Monoclinic KH2OBr3 from first principles

The starting structure is that of KH2OI3 (Pc), with I replaced by Br.

Method
The geometry is from PBEsol (VASP, 520 eV cutoff) under symmetry constraints. Single-point runs followed with the hybrid HSE06@PBE (GPAW) and MS2 (VASP).

Computing times, on virtual CPUs of a shared server
Method | k-points | One run
PBEsol (VASP) | 7×3×3 | not given
MS2 (VASP) | 7×3×3 | not given
HSE06@PBE (GPAW) | 4×2×2 | 4.3 min on 4 CPUs
One run is the wall time to compute the 14-atom cell from scratch, at fixed geometry with those k-points, plus any analysis of its bands, orbitals and charges, which differs between methods.

The formation energy's elemental references include the Br2 molecule.

Structure
{"space_group": "Pc (No. 7)", "abc_angstrom": [4.401, 9.193, 8.76], "angles": [90, 113.49, 90], "sites": [["H", "2a", 0.719, 0.2095, 0.3937], ["H", "2a", 0.6691, 0.3744, 0.3457], ["O", "2a", 0.691, 0.2777, 0.3024], ["K", "2a", 0.026, 0.2322, 0.112], ["Br", "2a", 0.3528, 0.5682, 0.3866], ["Br", "2a", 0.3944, 0.2303, 0.6928], ["Br", "2a", 0.4209, 0.0317, 0.496]]}

Properties
Property | Method and value
Band gap (eV) | PBEsol gives 2.40, HSE06@PBE gives 3.49, MS2 gives 2.90
Formation energy (eV/atom) | PBEsol gives −1.081
Volume per atom (Å³) | PBEsol gives 23.22

In PBEsol the gap is nearly direct; the valence edge is mainly Br p; the conduction edge is mainly Br p. The machine-learned potential MACE-MPA-0 has no result, as it relaxes the crystal to another structure.